Monoclinic Sc6TeO4 from first principles

This crystal was modelled from Sc6S5 (C2/m) by replacing 20% of the S by Te in an ordered pattern, then replacing S by O.

How was it computed?
We optimised the atoms and lattice with plane-wave r2SCAN in our DFT code, keeping the symmetry. For comparison we relaxed it with the hybrid HSE06 (our DFT code) and PBEsol (our DFT code).

Computing times, on virtual CPUs of a shared AMD EPYC server
Method | k-points | One run
r2SCAN (our DFT code) | 6×6×5 | 50 s on 1 CPU
r2SCAN (VASP) | 6×6×5 | not given
PBEsol (our DFT code) | 6×6×5 | 33 s on 1 CPU
r2SCAN+rVV10 (our DFT code) | 6×6×5 | 42 s on 1 CPU
HSE06 (our DFT code) | 6×6×5 | 63 s on 4 CPUs
HISS (our DFT code) | 6×6×5 | 61 s on 4 CPUs
One run is the wall time to compute the 11-atom cell from scratch, at fixed geometry with those k-points, plus any analysis of its bands, orbitals and charges, which differs between methods.

A machine-learned potential finds that this structure, once disturbed, distorts and gains at least 116 meV per atom. HSE06 tends to make a metal's bands too wide and its moments too large, so a GGA is often nearer to measurement. The density of states is a broadened average over interpolated bands, and can be 20% or more from the value at the Fermi level itself.

Where are the atoms?
The crystal is monoclinic (C2/m). Its primitive cell in fractional coordinates:
a, b, c = 6.029, 6.029, 5.65 Å; α, β, γ = 97.97°, 97.97°, 124.74°
Te 0 0 0
O 0.6715 0.3285 0
O 0.3285 0.6715 0
O 0.8435 0.1565 0.5
O 0.1565 0.8435 0.5
Sc 0.3023 0.3023 0.6807
Sc 0.6977 0.6977 0.3193
Sc 0.0633 0.4673 0.2614
Sc 0.9367 0.5327 0.7386
Sc 0.5327 0.9367 0.7386
Sc 0.4673 0.0633 0.2614

What is known of its stability?
At 0 K, PBEsol finds no imaginary vibration at the zone centre, though the machine-learned potential MACE-MPA-0 finds it unstable, with imaginary vibration at the zone centre (down to 62i cm⁻¹).

What does the calculation predict?
Formation energy (eV/atom): r2SCAN gives −2.318, HSE06 gives −2.181, PBEsol gives −2.229
Volume per atom (Å³): r2SCAN gives 14.64, HSE06 gives 14.62, PBEsol gives 14.20
Bulk modulus (GPa): PBEsol gives 114
Density of states within 0.4 eV of E_F (states/eV per atom): r2SCAN gives 0.39, HSE06 gives 0.29, PBEsol gives 0.43

It has no band gap in r2SCAN, and the states at the Fermi level are mainly Sc d. It has none in HSE06 or HISS either.